Relaxed structures: TaS2

In TaS2, one Ta atom in 8 (site 2 of 2) was replaced by Ni or Se. All runs used one cell of 24 atoms, in which the atoms and the lattice relaxed.

Ni substituting for Ta (site 2 of 2) in TaS2 (R3m), 1 in 8, relaxed in r2SCAN+D3(BJ) (VASP):
{"group": "R3m", "cell": {"a": 6.64, "c": 35.953}, "sites": [["Ni", "3a", 0, 0, 0.1664], ["S", "3a", 0, 0, 0.2905], ["S", "3a", 0, 0, 0.4571], ["S", "3a", 0, 0, 0.5418], ["S", "3a", 0, 0, 0.7093], ["S", "9b", 0.1669, 0.3337, 0.0424], ["S", "9b", 0.1669, 0.3338, 0.6237], ["S", "9b", 0.1683, 0.3366, 0.8756], ["S", "9b", 0.1689, 0.3378, 0.7903], ["Ta", "3a", 0, 0, 0.9998], ["Ta", "9b", 0.167, 0.334, 0.3331], ["Ta", "9b", 0.1733, 0.3465, 0.4995]]}

Ni substituting for Ta (site 2 of 2) in TaS2 (R3m), 1 in 8, relaxed in rev-vdW-DF2 (VASP):
{"group": "R3m", "cell": {"a": 6.62, "c": 35.828}, "sites": [["Ni", "3a", 0, 0, 0.1663], ["S", "3a", 0, 0, 0.2897], ["S", "3a", 0, 0, 0.4563], ["S", "3a", 0, 0, 0.5425], ["S", "3a", 0, 0, 0.7102], ["S", "9b", 0.1669, 0.3337, 0.0433], ["S", "9b", 0.167, 0.3339, 0.6229], ["S", "9b", 0.1678, 0.3355, 0.8762], ["S", "9b", 0.1685, 0.337, 0.7896], ["Ta", "3a", 0, 0, 0.9999], ["Ta", "9b", 0.167, 0.3341, 0.3332], ["Ta", "9b", 0.1719, 0.3438, 0.4994]]}

Se substituting for Ta (site 2 of 2) in TaS2 (R3m), 1 in 8, relaxed in r2SCAN+D3(BJ) (VASP):
24
Lattice="6.7919 -0.0377 0.0001 3.4286 -5.8631 0.0001 3.3848 1.9294 -11.9157" pbc="T T T"
Ta 13.567 -3.953 -11.902
Ta 10.167 -3.93 -11.897
Ta 8.455 -1.002 -11.896
Ta 11.847 -1.02 -11.897
S 8.472 -2.957 -10.389
S 11.869 -2.972 -10.393
S 6.756 -0.021 -10.388
S 10.157 -0.038 -10.389
S 6.743 -2.085 -7.533
S 4.933 1.032 -7.487
S 8.537 1.023 -7.533
S 10.207 -2.013 -7.41
Se 7.386 -0.384 -5.981
Ta 5.15 -2.976 -5.902
Ta 8.407 -3.006 -5.905
Ta 3.375 0.08 -5.905
S 3.403 -1.968 -4.407
S 5.133 -4.804 -4.329
S 8.361 -4.83 -4.334
S 6.724 -2.048 -4.329
S 3.369 -3.889 -1.489
S 6.769 -3.912 -1.489
S 1.659 -0.961 -1.49
S 5.05 -0.978 -1.489

Se substituting for Ta (site 2 of 2) in TaS2 (R3m), 1 in 8, relaxed in rev-vdW-DF2 (VASP):
24
Lattice="6.7706 -0.0261 -0.0017 3.4079 -5.8505 -0.0017 3.3807 1.9311 -11.8626" pbc="T T T"
Ta 13.526 -3.93 -11.855
Ta 10.135 -3.911 -11.85
Ta 8.434 -0.99 -11.849
Ta 11.815 -1.002 -11.85
S 11.832 -2.952 -10.324
S 8.446 -2.944 -10.318
S 6.741 -0.012 -10.317
S 10.132 -0.023 -10.318
S 6.712 -2.082 -7.525
S 4.929 1.034 -7.468
S 8.519 1.048 -7.525
S 10.161 -1.987 -7.401
Se 7.346 -0.362 -5.96
Ta 5.117 -2.958 -5.87
Ta 8.379 -2.98 -5.877
Ta 3.359 0.079 -5.875
S 3.379 -1.954 -4.358
S 5.111 -4.786 -4.28
S 8.342 -4.819 -4.302
S 6.697 -2.038 -4.28
S 3.357 -3.881 -1.517
S 6.748 -3.9 -1.521
S 1.658 -0.96 -1.517
S 5.037 -0.972 -1.517
